Relaxed structures: Cs2AgPbCl6

In Cs2AgPbCl6, a fraction x of the Cl atoms was replaced by Br. Every composition used one cell of 10 atoms with 6 of these sites, and the atoms and the lattice relaxed.

Cs2AgPbCl6 (Fm-3m), relaxed in vdW-DF3-opt1 (Quantum ESPRESSO):
{"group": "Fm-3m", "cell": {"a": 10.596}, "sites": [["Ag", "4a", 0, 0, 0], ["Cl", "24e", 0, 0, 0.2436], ["Cs", "8c", 0.25, 0.25, 0.25], ["Pb", "4b", 0, 0, 0.5]]}

Cs2AgPbCl6 (Fm-3m), relaxed in r2SCAN (our DFT code):
{"group": "Fm-3m", "cell": {"a": 10.725}, "sites": [["Ag", "4a", 0, 0, 0], ["Cl", "24e", 0, 0, 0.2447], ["Cs", "8c", 0.25, 0.25, 0.25], ["Pb", "4b", 0, 0, 0.5]]}

Cs2AgPbCl6 (Fm-3m), relaxed in HSE06 (our DFT code):
{"group": "Fm-3m", "cell": {"a": 10.777}, "sites": [["Ag", "4a", 0, 0, 0], ["Cl", "24e", 0, 0, 0.2472], ["Cs", "8c", 0.25, 0.25, 0.25], ["Pb", "4b", 0, 0, 0.5]]}

Cs2AgPbCl6 (Fm-3m), relaxed in LDA (CP2K):
{"group": "Fm-3m", "cell": {"a": 10.419}, "sites": [["Ag", "4a", 0, 0, 0], ["Cl", "24e", 0, 0, 0.2437], ["Cs", "8c", 0.25, 0.25, 0.25], ["Pb", "4b", 0, 0, 0.5]]}

Cs2AgPbBrCl5 (I4), relaxed in r2SCAN (our DFT code):
{"group": "I4", "cell": {"a": 7.598, "c": 10.963}, "sites": [["Ag", "2a", 0, 0, 0.9936], ["Br", "2a", 0, 0, 0.2432], ["Cl", "2a", 0, 0, 0.7544], ["Cl", "8c", 0.2419, 0.2476, 0.0006], ["Cs", "4b", 0, 0.5, 0.2512], ["Pb", "2a", 0, 0, 0.5041]]}

Cs2AgPbBrCl5 (I4), relaxed in HSE06 (our DFT code):
{"group": "I4", "cell": {"a": 7.644, "c": 11.004}, "sites": [["Ag", "2a", 0, 0, 0.9933], ["Br", "2a", 0, 0, 0.2447], ["Cl", "2a", 0, 0, 0.7515], ["Cl", "8c", 0.2473, 0.2478, 0.0012], ["Cs", "4b", 0, 0.5, 0.2511], ["Pb", "2a", 0, 0, 0.5036]]}

Cs2AgPbBrCl5 (I4), relaxed in LDA (CP2K):
{"group": "I4", "cell": {"a": 7.379, "c": 10.665}, "sites": [["Ag", "2a", 0, 0, 0.9929], ["Br", "2a", 0, 0, 0.2424], ["Cl", "2a", 0, 0, 0.7552], ["Cl", "8c", 0.2412, 0.754, 0.0006], ["Cs", "4b", 0, 0.5, 0.2514], ["Pb", "2a", 0, 0, 0.5044]]}

Cs2AgPbBr3Cl3 (Fmm2), relaxed in vdW-DF3-opt1 (Quantum ESPRESSO):
{"group": "Fmm2", "cell": {"a": 10.62, "b": 11.106, "c": 10.883}, "sites": [["Ag", "4a", 0, 0, 0.993], ["Br", "4a", 0, 0, 0.2424], ["Br", "8c", 0, 0.2434, 0.0012], ["Cl", "4a", 0, 0, 0.7551], ["Cl", "8d", 0.2433, 0, 0], ["Cs", "8b", 0.25, 0.25, 0.2515], ["Pb", "4a", 0, 0, 0.5042]]}

Cs2AgPbBr3Cl3 (Fmm2), relaxed in r2SCAN (our DFT code):
{"group": "Fmm2", "cell": {"a": 10.76, "b": 11.237, "c": 11.02}, "sites": [["Ag", "4a", 0, 0, 0.9934], ["Br", "4a", 0, 0, 0.2435], ["Br", "8c", 0, 0.2443, 0.001], ["Cl", "4a", 0, 0, 0.754], ["Cl", "8d", 0.2445, 0, 0.0001], ["Cs", "8b", 0.25, 0.25, 0.2513], ["Pb", "4a", 0, 0, 0.5042]]}

Cs2AgPbBr3Cl3 (Fmm2), relaxed in HSE06 (our DFT code):
{"group": "Fmm2", "cell": {"a": 10.828, "b": 11.267, "c": 11.075}, "sites": [["Ag", "4a", 0, 0, 0.993], ["Br", "4a", 0, 0, 0.2453], ["Br", "8c", 0, 0.2461, 0.0016], ["Cl", "4a", 0, 0, 0.7507], ["Cl", "8d", 0.2475, 0, 0.0007], ["Cs", "8b", 0.25, 0.25, 0.2513], ["Pb", "4a", 0, 0, 0.5037]]}

Cs2AgPbBr3Cl3 (Fmm2), relaxed in LDA (CP2K):
{"group": "Fmm2", "cell": {"a": 10.438, "b": 10.942, "c": 10.707}, "sites": [["Ag", "4a", 0, 0, 0.9928], ["Br", "4a", 0, 0, 0.2424], ["Br", "8c", 0, 0.2434, 0.001], ["Cl", "4a", 0, 0, 0.7552], ["Cl", "8d", 0.2433, 0, 0.0001], ["Cs", "8b", 0.25, 0.25, 0.2514], ["Pb", "4a", 0, 0, 0.5045]]}

Cs2AgPbBr5Cl (I4mm), relaxed in HSE06 (our DFT code):
{"group": "I4mm", "cell": {"a": 7.999, "c": 11.069}, "sites": [["Ag", "2a", 0, 0, 0.9927], ["Br", "2a", 0, 0, 0.2449], ["Br", "8c", 0.2464, 0.2464, 0.0013], ["Cl", "2a", 0, 0, 0.7512], ["Cs", "4b", 0, 0.5, 0.2511], ["Pb", "2a", 0, 0, 0.5037]]}

Cs2AgPbBr5Cl (I4mm), relaxed in LDA (CP2K):
{"group": "I4mm", "cell": {"a": 7.75, "c": 10.694}, "sites": [["Ag", "2a", 0, 0, 0.9927], ["Br", "2a", 0, 0, 0.2422], ["Br", "8c", 0.2434, 0.2434, 0.0006], ["Cl", "2a", 0, 0, 0.7555], ["Cs", "4b", 0, 0.5, 0.2511], ["Pb", "2a", 0, 0, 0.5047]]}

Cs2AgPbBr6 (I4/m), relaxed in PBEsol (our DFT code):
{"group": "I4/m", "cell": {"a": 7.864, "c": 11.123}, "sites": [["Ag", "2a", 0, 0, 0], ["Br", "4e", 0, 0, 0.2431], ["Br", "8h", 0.2411, 0.245, 0], ["Cs", "4d", 0, 0.5, 0.25], ["Pb", "2b", 0, 0, 0.5]]}

Cs2AgPbBr6 (I4/m), relaxed in vdW-DF3-opt1 (Quantum ESPRESSO):
{"group": "I4/m", "cell": {"a": 7.871, "c": 11.128}, "sites": [["Ag", "2a", 0, 0, 0], ["Br", "4e", 0, 0, 0.2433], ["Br", "8h", 0.2416, 0.2452, 0], ["Cs", "4d", 0, 0.5, 0.25], ["Pb", "2b", 0, 0, 0.5]]}

Cs2AgPbBr6 (I4/m), relaxed in r2SCAN (our DFT code):
{"group": "I4/m", "cell": {"a": 7.97, "c": 11.271}, "sites": [["Ag", "2a", 0, 0, 0], ["Br", "4e", 0, 0, 0.2444], ["Br", "8h", 0.2439, 0.7551, 0], ["Cs", "4d", 0, 0.5, 0.25], ["Pb", "2b", 0, 0, 0.5]]}

Cs2AgPbBr6 (I4/m), relaxed in HSE06 (our DFT code):
{"group": "I4/m", "cell": {"a": 8.0, "c": 11.316}, "sites": [["Ag", "2a", 0, 0, 0], ["Br", "4e", 0, 0, 0.2464], ["Br", "8h", 0.245, 0.7525, 0], ["Cs", "4d", 0, 0.5, 0.25], ["Pb", "2b", 0, 0, 0.5]]}

Cs2AgPbBr6 (I4/m), relaxed in LDA (CP2K):
{"group": "I4/m", "cell": {"a": 7.748, "c": 10.96}, "sites": [["Ag", "2a", 0, 0, 0], ["Br", "4e", 0, 0, 0.2433], ["Br", "8h", 0.2386, 0.2479, 0], ["Cs", "4d", 0, 0.5, 0.25], ["Pb", "2b", 0, 0, 0.5]]}
